Relaxed structures: Cd2Hg2Se3Te

In Cd2Hg2Se3Te, every Hg atom was replaced by Mg, Zn or Pb. Each began in the structure of Cd2Hg2Se3Te, and the atoms and the lattice relaxed within its symmetry.

Cd2Hg2Se3Te (P3m1), relaxed in r2SCAN (VASP):
{"group": "P3m1", "cell": {"a": 4.433, "c": 14.498}, "sites": [["Cd", "1b", "1/3", "2/3", 0.5027], ["Cd", "1c", "2/3", "1/3", 0.2631], ["Hg", "1b", "1/3", "2/3", 0.9906], ["Hg", "1c", "2/3", "1/3", 0.7453], ["Se", "1b", "1/3", "2/3", 0.6866], ["Se", "1c", "2/3", "1/3", 0.4461], ["Se", "1c", "2/3", "1/3", 0.9307], ["Te", "1b", "1/3", "2/3", 0.1867]]}

Cd2Hg2Se3Te (P3m1), relaxed in PBEsol (GPAW):
{"group": "P3m1", "cell": {"a": 4.39, "c": 14.353}, "sites": [["Cd", "1b", "1/3", "2/3", 0.5019], ["Cd", "1c", "2/3", "1/3", 0.2631], ["Hg", "1b", "1/3", "2/3", 0.9915], ["Hg", "1c", "2/3", "1/3", 0.7449], ["Se", "1b", "1/3", "2/3", 0.6858], ["Se", "1c", "2/3", "1/3", 0.446], ["Se", "1c", "2/3", "1/3", 0.9309], ["Te", "1b", "1/3", "2/3", 0.1875]]}

Cd2Mg2Se3Te (P3m1), relaxed in r2SCAN (VASP):
{"group": "P3m1", "cell": {"a": 4.358, "c": 14.168}, "sites": [["Cd", "1b", "1/3", "2/3", 0.509], ["Cd", "1c", "2/3", "1/3", 0.2602], ["Mg", "1b", "1/3", "2/3", 0.9803], ["Mg", "1c", "2/3", "1/3", 0.7482], ["Se", "1b", "1/3", "2/3", 0.6976], ["Se", "1c", "2/3", "1/3", 0.4479], ["Se", "1c", "2/3", "1/3", 0.9301], ["Te", "1b", "1/3", "2/3", 0.1784]]}

Cd2Mg2Se3Te (P3m1), relaxed in PBEsol (GPAW):
{"group": "P3m1", "cell": {"a": 4.338, "c": 14.025}, "sites": [["Cd", "1b", "1/3", "2/3", 0.5076], ["Cd", "1c", "2/3", "1/3", 0.2606], ["Mg", "1b", "1/3", "2/3", 0.9811], ["Mg", "1c", "2/3", "1/3", 0.7469], ["Se", "1b", "1/3", "2/3", 0.6961], ["Se", "1c", "2/3", "1/3", 0.4481], ["Se", "1c", "2/3", "1/3", 0.9306], ["Te", "1b", "1/3", "2/3", 0.1808]]}

Cd2Zn2Se3Te (P3m1), relaxed in r2SCAN (VASP):
{"group": "P3m1", "cell": {"a": 4.226, "c": 14.082}, "sites": [["Cd", "1b", "1/3", "2/3", 0.5148], ["Cd", "1c", "2/3", "1/3", 0.2577], ["Se", "1b", "1/3", "2/3", 0.7032], ["Se", "1c", "2/3", "1/3", 0.4444], ["Se", "1c", "2/3", "1/3", 0.9294], ["Te", "1b", "1/3", "2/3", 0.1673], ["Zn", "1b", "1/3", "2/3", 0.9801], ["Zn", "1c", "2/3", "1/3", 0.7549]]}

Cd2Pb2Se3Te (P3m1), unstable to distortion according to a learned potential, relaxed in PBEsol (GPAW):
{"group": "P3m1", "cell": {"a": 4.453, "c": 15.96}, "sites": [["Cd", "1b", "1/3", "2/3", 0.4881], ["Cd", "1c", "2/3", "1/3", 0.2781], ["Pb", "1b", "1/3", "2/3", 0.0092], ["Pb", "1c", "2/3", "1/3", 0.7363], ["Se", "1b", "1/3", "2/3", 0.6561], ["Se", "1c", "2/3", "1/3", 0.4448], ["Se", "1c", "2/3", "1/3", 0.9256], ["Te", "1b", "1/3", "2/3", 0.2135]]}

Cd2Pb2Se3Te (P3m1), held on the lattice of Cd2Hg2Se3Te, relaxed in r2SCAN (VASP):
{"group": "P3m1", "cell": {"a": 4.433, "c": 14.497}, "sites": [["Cd", "1b", "1/3", "2/3", 0.48], ["Cd", "1c", "2/3", "1/3", 0.2765], ["Pb", "1b", "1/3", "2/3", 0.0066], ["Pb", "1c", "2/3", "1/3", 0.733], ["Se", "1b", "1/3", "2/3", 0.6588], ["Se", "1c", "2/3", "1/3", 0.4537], ["Se", "1c", "2/3", "1/3", 0.9273], ["Te", "1b", "1/3", "2/3", 0.2157]]}

Cd2Pb2Se3Te (P3m1), held on the lattice of Cd2Hg2Se3Te, relaxed in PBEsol (GPAW):
{"group": "P3m1", "cell": {"a": 4.39, "c": 14.353}, "sites": [["Cd", "1b", "1/3", "2/3", 0.4781], ["Cd", "1c", "2/3", "1/3", 0.277], ["Pb", "1b", "1/3", "2/3", 0.0078], ["Pb", "1c", "2/3", "1/3", 0.7329], ["Se", "1b", "1/3", "2/3", 0.6576], ["Se", "1c", "2/3", "1/3", 0.4547], ["Se", "1c", "2/3", "1/3", 0.9268], ["Te", "1b", "1/3", "2/3", 0.2168]]}
